Computed properties of Zn6SnGe (Pmm2)

Zn6SnGe was derived from Cu6SnGe (Pmm2; itself made from Cu3Sn by substitution) by replacing Cu by Zn.

The DFT code relaxed the cell in PBEsol, with the DFT code's soft PAW datasets, plane waves to 420 eV, Gaussian smearing of 0.1 eV. A copy was also relaxed with the machine-learned potential PET-OMAD-S and r2SCAN.

Computing times, on virtual CPUs of a shared Intel Xeon (Granite Rapids) server
Method | k-points | One run
PBEsol | 9×7×8 | 3.2 min on 1 CPU
r2SCAN | 9×7×8 | 2.1 min on 2 CPUs
PET-OMAD-S | n/a | under 1 s on 1 CPU
One run is the wall time to compute the 8-atom cell from scratch, at fixed geometry with those k-points, plus any analysis of its bands, orbitals and charges, which differs between methods.

The cell's proportions changed by 24% as it relaxed. A machine-learned potential finds that this structure, once disturbed, distorts and gains at least 31 meV per atom. The density of states is a broadened average over interpolated bands, and can be 20% or more from the value at the Fermi level itself.

The crystal is orthorhombic (Pmm2). Its primitive cell in extended XYZ format, in Å:
8
Lattice="-5.0573 0 0 0 6.0276 0 0 0 -4.4345" pbc="T T T"
Zn -2.529 0 -2.887
Zn 0 4.309 -3.826
Zn -2.529 4.585 -0.597
Zn 0 1.718 -3.826
Zn -2.529 1.443 -0.597
Zn 0 3.014 -1.596
Ge -2.529 3.014 -2.815
Sn 0 0 -1.592

Formation energy (eV/atom): PBEsol gives 0.144, PET-OMAD-S gives 0.127, r2SCAN gives 0.202
Volume per atom (Å³): PBEsol gives 16.90, PET-OMAD-S gives 16.68, r2SCAN gives 17.44
Density of states at E_F (states/eV per atom): PBEsol gives 0.32, r2SCAN gives 0.31

It has no band gap in PBEsol.

At 0 K, PET-OMAD-S finds it unstable, with imaginary vibration at the zone centre (down to 56i cm⁻¹). In PBEsol it is unstable against its elements.